Relaxed structures: Mg2ZnO3

Biaxial strain was applied to Mg2ZnO3 in the (001) plane. Positive strain is tensile. The atoms and the rest of the lattice relaxed, so that the only stress is the imposed one.

Mg2ZnO3 (I4/mmm), relaxed in optB88-vdW (SIESTA):
{"group": "I4/mmm", "cell": {"a": 3.026, "c": 12.808}, "sites": [["Mg", "4e", 0, 0, 0.3348], ["O", "2b", 0, 0, 0.5], ["O", "4e", 0, 0, 0.168], ["Zn", "2a", 0, 0, 0]]}

Mg2ZnO3 (I4/mmm), -1.6% biaxial strain in the (001) plane, relaxed in PBEsol (VASP):
{"group": "I4/mmm", "cell": {"a": 2.948, "c": 12.844}, "sites": [["Mg", "4e", 0, 0, 0.3342], ["O", "2b", 0, 0, 0.5], ["O", "4e", 0, 0, 0.1684], ["Zn", "2a", 0, 0, 0]]}

Mg2ZnO3 (I4/mmm), -1.6% biaxial strain in the (001) plane, relaxed in optB88-vdW (SIESTA):
{"group": "I4/mmm", "cell": {"a": 2.977, "c": 12.95}, "sites": [["Mg", "4e", 0, 0, 0.3346], ["O", "2b", 0, 0, 0.5], ["O", "4e", 0, 0, 0.1681], ["Zn", "2a", 0, 0, 0]]}

Mg2ZnO3 (I4/mmm), -0.8% biaxial strain in the (001) plane, relaxed in PBEsol (VASP):
{"group": "I4/mmm", "cell": {"a": 2.972, "c": 12.758}, "sites": [["Mg", "4e", 0, 0, 0.3344], ["O", "2b", 0, 0, 0.5], ["O", "4e", 0, 0, 0.1683], ["Zn", "2a", 0, 0, 0]]}

Mg2ZnO3 (I4/mmm), -0.8% biaxial strain in the (001) plane, relaxed in optB88-vdW (SIESTA):
{"group": "I4/mmm", "cell": {"a": 3.002, "c": 12.88}, "sites": [["Mg", "4e", 0, 0, 0.3347], ["O", "2b", 0, 0, 0.5], ["O", "4e", 0, 0, 0.1681], ["Zn", "2a", 0, 0, 0]]}

Mg2ZnO3 (I4/mmm), +0.8% biaxial strain in the (001) plane, relaxed in PBEsol (VASP):
{"group": "I4/mmm", "cell": {"a": 3.02, "c": 12.598}, "sites": [["Mg", "4e", 0, 0, 0.3346], ["O", "2b", 0, 0, 0.5], ["O", "4e", 0, 0, 0.1681], ["Zn", "2a", 0, 0, 0]]}

Mg2ZnO3 (I4/mmm), +0.8% biaxial strain in the (001) plane, relaxed in optB88-vdW (SIESTA):
{"group": "I4/mmm", "cell": {"a": 3.05, "c": 12.733}, "sites": [["Mg", "4e", 0, 0, 0.3348], ["O", "2b", 0, 0, 0.5], ["O", "4e", 0, 0, 0.168], ["Zn", "2a", 0, 0, 0]]}

Mg2ZnO3 (I4/mmm), +1.6% biaxial strain in the (001) plane, relaxed in PBEsol (VASP):
{"group": "I4/mmm", "cell": {"a": 3.044, "c": 12.524}, "sites": [["Mg", "4e", 0, 0, 0.3347], ["O", "2b", 0, 0, 0.5], ["O", "4e", 0, 0, 0.168], ["Zn", "2a", 0, 0, 0]]}

Mg2ZnO3 (I4/mmm), +1.6% biaxial strain in the (001) plane, relaxed in optB88-vdW (SIESTA):
{"group": "I4/mmm", "cell": {"a": 3.074, "c": 12.671}, "sites": [["Mg", "4e", 0, 0, 0.3349], ["O", "2b", 0, 0, 0.5], ["O", "4e", 0, 0, 0.1679], ["Zn", "2a", 0, 0, 0]]}

Mg2ZnO3 (I4/mmm), +1.6% biaxial strain in the (001) plane, other dimensions held, relaxed in PBEsol (VASP):
{"group": "I4/mmm", "cell": {"a": 3.044, "c": 12.676}, "sites": [["Mg", "4e", 0, 0, 0.3347], ["O", "2b", 0, 0, 0.5], ["O", "4e", 0, 0, 0.168], ["Zn", "2a", 0, 0, 0]]}

Mg2ZnO3 (I4/mmm), +1.6% biaxial strain in the (001) plane, other dimensions held, relaxed in optB88-vdW (SIESTA):
{"group": "I4/mmm", "cell": {"a": 3.074, "c": 12.807}, "sites": [["Mg", "4e", 0, 0, 0.335], ["O", "2b", 0, 0, 0.5], ["O", "4e", 0, 0, 0.1678], ["Zn", "2a", 0, 0, 0]]}
